Relaxed structures: Cd2Zn2Se3Te

In Cd2Zn2Se3Te, one Se atom in 12 (site 1 of 6) was replaced by As or Br. All runs used one cell of 32 atoms, in which the atoms and the lattice relaxed.

Cd2Zn2Se3Te (Cm), relaxed in r2SCAN:
{"group": "Cm", "cell": {"a": 28.608, "b": 4.242, "c": 7.378, "beta": 104.33}, "sites": [["Cd", "2a", 0.1288, 0, 0.4381], ["Cd", "2a", 0.2431, 0, 0.9151], ["Cd", "2a", 0.3737, 0, 0.6972], ["Cd", "2a", 0.4988, 0.5, 0.6624], ["Se", "2a", 0.088, 0.5, 0.2462], ["Se", "2a", 0.2142, 0.5, 0.0752], ["Se", "2a", 0.2249, 0, 0.5393], ["Se", "2a", 0.3423, 0.5, 0.4894], ["Se", "2a", 0.4689, 0, 0.8169], ["Se", "2a", 0.4691, 0.5, 0.2884], ["Te", "2a", 0.0994, 0, 0.7749], ["Te", "2a", 0.3446, 0, 0.0293], ["Zn", "2a", 0.1253, 0.5, 0.9828], ["Zn", "2a", 0.2529, 0.5, 0.4133], ["Zn", "2a", 0.3798, 0.5, 0.2216], ["Zn", "2a", 0.4975, 0, 0.1616]]}

Cd2Zn2Se3Te (started in Cm), relaxed in PBEsol (doubtful: it relaxed to a cell whose proportions differ from the given one's by over 8%):
32
Lattice="-0.0001 8.4198 -0.0002 1.8428 4.21 -7.08 -14.1993 2.1052 -0.053" pbc="T T T"
Te -2.627 6.315 -6.892
Te -2.627 10.525 -6.892
Se -6.409 8.42 -6.586
Se -6.409 12.63 -6.586
Zn 1.474 6.315 -5.933
Zn 1.474 10.525 -5.933
Zn -1.977 4.21 -5.524
Zn -1.977 8.42 -5.524
Se -10.313 8.42 -5.373
Se -10.313 12.63 -5.373
Se 0.437 4.21 -5.04
Se 0.437 8.42 -5.04
Zn -5.936 4.21 -4.18
Zn -5.936 8.42 -4.18
Cd -9.505 6.315 -4.014
Cd -9.505 10.525 -4.014
Se -3.535 4.21 -3.629
Se -3.535 8.42 -3.629
Se -6.964 6.315 -3.293
Se -6.964 10.525 -3.293
Cd 0.591 4.21 -2.39
Cd 0.59 8.42 -2.39
Cd -3.028 2.105 -2.155
Cd -3.028 6.315 -2.155
Te -10.96 6.315 -1.638
Te -10.96 10.525 -1.638
Se -0.544 2.105 -1.304
Se -0.544 6.315 -1.304
Cd -7.138 2.105 -0.632
Cd -7.138 6.315 -0.632
Zn -10.612 4.21 -0.16
Zn -10.612 8.42 -0.161

Cd2Zn2Se3Te (Cm), relaxed in r2SCAN+rVV10:
{"group": "Cm", "cell": {"a": 28.465, "b": 4.217, "c": 7.34, "beta": 104.28}, "sites": [["Cd", "2a", 0.1291, 0, 0.4372], ["Cd", "2a", 0.2427, 0, 0.9149], ["Cd", "2a", 0.3737, 0, 0.6977], ["Cd", "2a", 0.4988, 0.5, 0.6618], ["Se", "2a", 0.0877, 0.5, 0.2464], ["Se", "2a", 0.214, 0.5, 0.0761], ["Se", "2a", 0.2251, 0, 0.5396], ["Se", "2a", 0.3424, 0.5, 0.4894], ["Se", "2a", 0.4689, 0, 0.8171], ["Se", "2a", 0.4691, 0.5, 0.2881], ["Te", "2a", 0.0995, 0, 0.7741], ["Te", "2a", 0.3443, 0, 0.0292], ["Zn", "2a", 0.1251, 0.5, 0.9828], ["Zn", "2a", 0.2531, 0.5, 0.4139], ["Zn", "2a", 0.3799, 0.5, 0.2214], ["Zn", "2a", 0.4974, 0, 0.1618]]}

As substituting for Se (site 1 of 6) in Cd2Zn2Se3Te (Cm), 1 in 12, relaxed in r2SCAN:
32
Lattice="-0.0003 8.3884 -0.0033 1.8681 4.1969 -7.1659 -14.3834 2.0975 -0.0514" pbc="T T T"
Te -2.665 6.299 -7.001
Te -2.657 10.481 -6.997
Se -6.475 8.393 -6.692
As -6.552 12.584 -6.624
Zn 1.51 6.293 -6.003
Zn 1.476 10.489 -5.999
Zn -1.998 4.201 -5.591
Zn -2.001 8.385 -5.579
Se -10.43 8.39 -5.46
Se -10.488 12.585 -5.444
Se 0.428 4.205 -5.092
Se 0.426 8.384 -5.091
Zn -5.984 4.193 -4.28
Zn -6.043 8.39 -4.254
Cd -9.604 6.286 -4.058
Cd -9.603 10.496 -4.062
Se -3.565 4.195 -3.682
Se -3.599 8.389 -3.703
Se -7.046 6.29 -3.327
Se -7.047 10.489 -3.328
Cd 0.594 4.196 -2.419
Cd 0.605 8.391 -2.419
Cd -3.052 2.089 -2.183
Cd -3.052 6.302 -2.186
Te -11.115 6.301 -1.67
Te -11.108 10.476 -1.67
Se -0.557 2.096 -1.3
Se -0.56 6.296 -1.302
Cd -7.247 1.994 -0.637
Cd -7.238 6.395 -0.637
Zn -10.714 4.196 -0.156
Zn -10.713 8.387 -0.087

As substituting for Se (site 1 of 6) in Cd2Zn2Se3Te (Cm), 1 in 12, relaxed in PBEsol (doubtful: it relaxed to a cell whose proportions differ from the given one's by over 8%):
32
Lattice="0 8.3154 -0.0026 1.8586 4.1599 -7.1061 -14.2848 2.0789 -0.0446" pbc="T T T"
Te -2.654 6.244 -6.947
Te -2.643 10.389 -6.941
Se -6.422 8.32 -6.642
As -6.508 12.474 -6.568
Zn 1.502 6.238 -5.949
Zn 1.462 10.397 -5.944
Zn -1.981 4.165 -5.544
Zn -1.983 8.311 -5.531
Se -10.356 8.317 -5.405
Se -10.42 12.474 -5.383
Se 0.427 4.169 -5.044
Se 0.425 8.309 -5.042
Zn -5.936 4.158 -4.237
Zn -5.998 8.316 -4.219
Cd -9.532 6.231 -4.015
Cd -9.531 10.403 -4.019
Se -3.573 8.315 -3.669
Se -3.535 4.159 -3.647
Se -6.997 6.233 -3.297
Se -6.996 10.4 -3.299
Cd 0.598 4.158 -2.396
Cd 0.612 8.319 -2.395
Cd -3.03 2.069 -2.159
Cd -3.027 6.248 -2.159
Te -11.035 6.247 -1.655
Te -11.026 10.383 -1.654
Se -0.553 2.077 -1.292
Se -0.553 6.242 -1.292
Cd -7.201 1.974 -0.636
Cd -7.189 6.341 -0.635
Zn -10.639 4.159 -0.147
Zn -10.653 8.313 -0.078

As substituting for Se (site 1 of 6) in Cd2Zn2Se3Te (Cm), 1 in 12, relaxed in r2SCAN+rVV10:
32
Lattice="-0.0003 8.3275 -0.0046 1.8573 4.1676 -7.1327 -14.3191 2.0823 -0.0566" pbc="T T T"
Te -2.666 6.254 -6.976
Te -2.656 10.405 -6.97
Se -6.452 8.333 -6.661
As -6.535 12.493 -6.586
Zn 1.502 6.249 -5.973
Zn 1.46 10.414 -5.97
Zn -1.989 4.173 -5.568
Zn -1.991 8.324 -5.556
Se -10.39 8.33 -5.441
Se -10.455 12.494 -5.424
Se 0.422 4.177 -5.067
Se 0.421 8.323 -5.067
Zn -5.949 4.163 -4.257
Zn -6.012 8.329 -4.237
Cd -9.547 10.422 -4.055
Cd -9.549 6.24 -4.049
Se -3.545 4.165 -3.669
Se -3.583 8.328 -3.692
Se -7.01 6.243 -3.31
Se -7.01 10.415 -3.311
Cd 0.596 4.166 -2.41
Cd 0.609 8.331 -2.411
Cd -3.037 2.073 -2.17
Cd -3.037 6.258 -2.173
Te -11.061 6.256 -1.676
Te -11.052 10.399 -1.677
Se -0.555 2.081 -1.291
Se -0.558 6.252 -1.293
Cd -7.227 1.975 -0.639
Cd -7.214 6.351 -0.639
Zn -10.668 4.166 -0.16
Zn -10.675 8.327 -0.09

Br substituting for Se (site 1 of 6) in Cd2Zn2Se3Te (Cm), 1 in 12, relaxed in r2SCAN:
32
Lattice="-0.001 8.5366 0.003 1.8616 4.2655 -7.211 -14.3457 2.1359 -0.0527" pbc="T T T"
Te -2.647 6.394 -7.009
Te -2.64 10.676 -7.008
Se -6.497 8.538 -6.658
Br -6.488 12.801 -6.682
Zn 1.451 6.398 -6.047
Zn 1.449 10.666 -6.038
Zn -1.995 4.267 -5.608
Zn -1.993 8.534 -5.617
Se -10.438 8.536 -5.479
Se -10.432 12.807 -5.46
Se 0.434 4.264 -5.13
Se 0.438 8.531 -5.132
Zn -5.938 8.532 -4.238
Cd -9.606 6.419 -4.122
Cd -9.604 10.656 -4.125
Zn -5.962 4.266 -4.034
Se -3.537 4.269 -3.666
Se -3.537 8.534 -3.681
Se -7.029 6.41 -3.388
Se -7.027 10.656 -3.393
Cd 0.569 4.259 -2.447
Cd 0.578 8.542 -2.449
Cd -3.029 2.123 -2.176
Cd -3.015 6.411 -2.173
Te -11.059 6.376 -1.681
Te -11.052 10.706 -1.68
Se -0.531 2.129 -1.31
Se -0.514 6.402 -1.307
Cd -7.161 2.291 -0.73
Cd -7.156 6.257 -0.72
Zn -10.993 8.541 -0.273
Zn -10.741 4.273 -0.132

Br substituting for Se (site 1 of 6) in Cd2Zn2Se3Te (Cm), 1 in 12, relaxed in PBEsol (doubtful: it relaxed to a cell whose proportions differ from the given one's by over 8%):
32
Lattice="-0.0005 8.4756 0.0027 1.8504 4.2354 -7.1457 -14.2302 2.1198 -0.0454" pbc="T T T"
Te -2.623 6.349 -6.945
Te -2.618 10.6 -6.945
Se -6.438 8.476 -6.605
Br -6.433 12.709 -6.622
Zn 1.438 6.352 -5.99
Zn 1.441 10.59 -5.983
Zn -1.976 4.237 -5.556
Zn -1.974 8.474 -5.566
Se -10.355 8.476 -5.415
Se -10.346 12.715 -5.398
Se 0.437 4.233 -5.081
Se 0.44 8.47 -5.084
Zn -5.887 8.471 -4.198
Cd -9.53 6.372 -4.074
Cd -9.529 10.581 -4.077
Zn -5.919 4.235 -4.01
Se -3.508 4.238 -3.628
Se -3.503 8.474 -3.641
Se -6.976 6.368 -3.358
Se -6.974 10.575 -3.36
Cd 0.572 4.23 -2.422
Cd 0.58 8.478 -2.425
Cd -3.004 2.11 -2.153
Cd -2.993 6.364 -2.151
Te -10.968 6.33 -1.66
Te -10.962 10.63 -1.66
Se -0.522 2.114 -1.304
Se -0.509 6.356 -1.301
Cd -7.104 2.265 -0.72
Cd -7.1 6.217 -0.715
Zn -10.878 8.48 -0.255
Zn -10.658 4.242 -0.125

Br substituting for Se (site 1 of 6) in Cd2Zn2Se3Te (Cm), 1 in 12, relaxed in r2SCAN+rVV10:
32
Lattice="-0.0011 8.4867 0.0032 1.848 4.2403 -7.1748 -14.2601 2.1235 -0.0573" pbc="T T T"
Te -2.648 6.356 -6.974
Te -2.64 10.614 -6.975
Se -6.465 8.489 -6.621
Br -6.465 12.726 -6.63
Zn 1.436 6.36 -6.018
Zn 1.438 10.603 -6.008
Zn -1.984 4.242 -5.584
Zn -1.983 8.484 -5.595
Se -10.387 8.487 -5.455
Se -10.376 12.732 -5.435
Se 0.432 4.238 -5.108
Se 0.434 8.481 -5.111
Zn -5.894 8.482 -4.217
Cd -9.539 6.382 -4.113
Cd -9.536 10.592 -4.116
Zn -5.921 4.241 -4.015
Se -3.509 8.484 -3.662
Se -3.511 4.244 -3.647
Se -6.982 6.375 -3.374
Se -6.98 10.59 -3.376
Cd 0.571 4.234 -2.44
Cd 0.58 8.492 -2.444
Cd -3.014 2.11 -2.159
Cd -2.998 6.373 -2.156
Te -10.985 6.339 -1.682
Te -10.977 10.645 -1.681
Se -0.526 2.116 -1.304
Se -0.506 6.365 -1.3
Cd -7.142 2.265 -0.728
Cd -7.134 6.231 -0.722
Zn -10.924 8.492 -0.274
Zn -10.681 4.249 -0.134
